Relaxed structures: WP

In WP, every P atom was replaced by N or As. Each began in the structure of WP, and the atoms and the lattice relaxed within its symmetry.

WP (I41md), relaxed in LDA+SOC (our DFT code):
{"group": "I4_1md", "cell": {"a": 3.19, "c": 11.051}, "sites": [["P", "4a", 0, 0, 0.5826], ["W", "4a", 0, 0, 0]]}

WP (I41md), relaxed in rMS-RPBEl (VASP):
{"group": "I4_1md", "cell": {"a": 3.22, "c": 11.133}, "sites": [["P", "4a", 0, 0, 0.5826], ["W", "4a", 0, 0, 0]]}

WP (I41md), relaxed in r2SCAN+SOC (our DFT code):
{"group": "I4_1md", "cell": {"a": 3.219, "c": 11.175}, "sites": [["P", "4a", 0, 0, 0.5825], ["W", "4a", 0, 0, 0.0001]]}

WP (I41md), relaxed in HSE06 (our DFT code):
{"group": "I4_1md", "cell": {"a": 3.211, "c": 11.088}, "sites": [["P", "4a", 0, 0, 0.5821], ["W", "4a", 0, 0, 0.0005]]}

WP (I41md), relaxed in HISS+SOC (our DFT code):
{"group": "I4_1md", "cell": {"a": 3.2, "c": 11.034}, "sites": [["P", "4a", 0, 0, 0.5821], ["W", "4a", 0, 0, 0.0005]]}

WP (I41md), relaxed in rev-vdW-DF2 (CP2K):
{"group": "I4_1md", "cell": {"a": 3.231, "c": 11.182}, "sites": [["P", "4a", 0, 0, 0.5825], ["W", "4a", 0, 0, 0.0001]]}

WN (I41md), relaxed in r2SCAN (our DFT code):
{"group": "I4_1md", "cell": {"a": 2.877, "c": 9.829}, "sites": [["N", "4a", 0, 0, 0.5786], ["W", "4a", 0, 0, 0.004]]}

WN (I41md), relaxed in PBEsol (Quantum ESPRESSO):
{"group": "I4_1md", "cell": {"a": 2.868, "c": 9.787}, "sites": [["N", "4a", 0, 0, 0.5788], ["W", "4a", 0, 0, 0.0038]]}

WN (I41md), relaxed in LDA+SOC (our DFT code):
{"group": "I4_1md", "cell": {"a": 2.848, "c": 9.737}, "sites": [["N", "4a", 0, 0, 0.5789], ["W", "4a", 0, 0, 0.0037]]}

WN (I41md), relaxed in rMS-RPBEl (VASP):
{"group": "I4_1md", "cell": {"a": 2.885, "c": 9.82}, "sites": [["N", "4a", 0, 0, 0.5786], ["W", "4a", 0, 0, 0.004]]}

WN (I41md), relaxed in r2SCAN+SOC (our DFT code):
{"group": "I4_1md", "cell": {"a": 2.876, "c": 9.833}, "sites": [["N", "4a", 0, 0, 0.5787], ["W", "4a", 0, 0, 0.0039]]}

WN (I41md), relaxed in HSE06 (our DFT code):
{"group": "I4_1md", "cell": {"a": 2.862, "c": 9.788}, "sites": [["N", "4a", 0, 0, 0.5786], ["W", "4a", 0, 0, 0.004]]}

WN (I41md), relaxed in HISS+SOC (our DFT code):
{"group": "I4_1md", "cell": {"a": 2.853, "c": 9.754}, "sites": [["N", "4a", 0, 0, 0.5787], ["W", "4a", 0, 0, 0.0039]]}

WAs (I41md), relaxed in r2SCAN (our DFT code):
{"group": "I4_1md", "cell": {"a": 3.353, "c": 11.54}, "sites": [["As", "4a", 0, 0, 0.5823], ["W", "4a", 0, 0, 0.0003]]}

WAs (I41md), relaxed in LDA+SOC (our DFT code):
{"group": "I4_1md", "cell": {"a": 3.32, "c": 11.39}, "sites": [["As", "4a", 0, 0, 0.5824], ["W", "4a", 0, 0, 0.0002]]}

WAs (I41md), relaxed in rMS-RPBEl (VASP):
{"group": "I4_1md", "cell": {"a": 3.353, "c": 11.465}, "sites": [["As", "4a", 0, 0, 0.5823], ["W", "4a", 0, 0, 0.0003]]}

WAs (I41md), relaxed in r2SCAN+SOC (our DFT code):
{"group": "I4_1md", "cell": {"a": 3.353, "c": 11.54}, "sites": [["As", "4a", 0, 0, 0.5824], ["W", "4a", 0, 0, 0.0002]]}

WAs (I41md), relaxed in HSE06 (our DFT code):
{"group": "I4_1md", "cell": {"a": 3.342, "c": 11.444}, "sites": [["As", "4a", 0, 0, 0.5819], ["W", "4a", 0, 0, 0.0007]]}

WAs (I41md), relaxed in HISS+SOC (our DFT code):
{"group": "I4_1md", "cell": {"a": 3.332, "c": 11.378}, "sites": [["As", "4a", 0, 0, 0.5819], ["W", "4a", 0, 0, 0.0007]]}

WAs (I41md), relaxed in rev-vdW-DF2 (CP2K):
{"group": "I4_1md", "cell": {"a": 3.38, "c": 11.568}, "sites": [["As", "4a", 0, 0, 0.5823], ["W", "4a", 0, 0, 0.0003]]}

WAs (I41md), held on the lattice of WP, relaxed in r2SCAN (our DFT code):
{"group": "I4_1md", "cell": {"a": 3.22, "c": 11.173}, "sites": [["As", "4a", 0, 0, 0.5826], ["W", "4a", 0, 0, 0]]}

WAs (I41md), held on the lattice of WP, relaxed in PBEsol (Quantum ESPRESSO):
{"group": "I4_1md", "cell": {"a": 3.209, "c": 11.095}, "sites": [["As", "4a", 0, 0, 0.5826], ["W", "4a", 0, 0, 0]]}

WAs (I41md), held on the lattice of WP, relaxed in LDA+SOC (our DFT code):
{"group": "I4_1md", "cell": {"a": 3.19, "c": 11.051}, "sites": [["As", "4a", 0, 0, 0.5827], ["W", "4a", 0, 0, 0.9999]]}

WAs (I41md), held on the lattice of WP, relaxed in rMS-RPBEl (VASP):
{"group": "I4_1md", "cell": {"a": 3.22, "c": 11.132}, "sites": [["As", "4a", 0, 0, 0.5826], ["W", "4a", 0, 0, 0]]}

WAs (I41md), held on the lattice of WP, relaxed in r2SCAN+SOC (our DFT code):
{"group": "I4_1md", "cell": {"a": 3.219, "c": 11.175}, "sites": [["As", "4a", 0, 0, 0.5827], ["W", "4a", 0, 0, 0.9999]]}

WAs (I41md), held on the lattice of WP, relaxed in HSE06 (our DFT code):
{"group": "I4_1md", "cell": {"a": 3.211, "c": 11.088}, "sites": [["As", "4a", 0, 0, 0.5822], ["W", "4a", 0, 0, 0.0004]]}

WAs (I41md), held on the lattice of WP, relaxed in HISS+SOC (our DFT code):
{"group": "I4_1md", "cell": {"a": 3.199, "c": 11.035}, "sites": [["As", "4a", 0, 0, 0.5823], ["W", "4a", 0, 0, 0.0003]]}
